Relaxed structures: Mo2Co3Si4

In Mo2Co3Si4, a fraction x of the Co atoms was replaced by Ir. Every composition used one cell of 9 atoms with 3 of these sites, and the atoms and the lattice relaxed.

Mo2Co2IrSi4 (Cm), relaxed in PBEsol (VASP):
{"group": "Cm", "cell": {"a": 12.86, "b": 3.929, "c": 5.613, "beta": 114.68}, "sites": [["Co", "2a", 0.0027, 0.5, 0.5034], ["Co", "2a", 0.1632, 0, 0.1616], ["Ir", "2a", 0.3355, 0.5, 0.8347], ["Mo", "2a", 0.1633, 0.5, 0.3998], ["Mo", "2a", 0.3347, 0, 0.1007], ["Si", "2a", 0.0031, 0, 0.2711], ["Si", "2a", 0.0065, 0, 0.747], ["Si", "2a", 0.1581, 0.5, 0.9141], ["Si", "2a", 0.3331, 0, 0.5677]]}

Mo2CoIr2Si4 (Imm2), relaxed in PBEsol (VASP):
{"group": "Imm2", "cell": {"a": 4.022, "b": 11.874, "c": 5.711}, "sites": [["Co", "2b", 0, 0.5, 0.9992], ["Ir", "4d", 0, 0.1637, 0.0026], ["Mo", "4d", 0, 0.3389, 0.2463], ["Si", "2a", 0, 0, 0.2655], ["Si", "2a", 0, 0, 0.7224], ["Si", "4d", 0, 0.34, 0.7576]]}

Mo2Ir3Si4 (Imm2), relaxed in PBEsol (VASP):
{"group": "Imm2", "cell": {"a": 4.073, "b": 12.223, "c": 5.775}, "sites": [["Ir", "2b", 0, 0.5, 0.0049], ["Ir", "4d", 0, 0.1653, 0.9978], ["Mo", "4d", 0, 0.3334, 0.7478], ["Si", "2a", 0, 0, 0.2548], ["Si", "2a", 0, 0, 0.7525], ["Si", "4d", 0, 0.334, 0.2483]]}
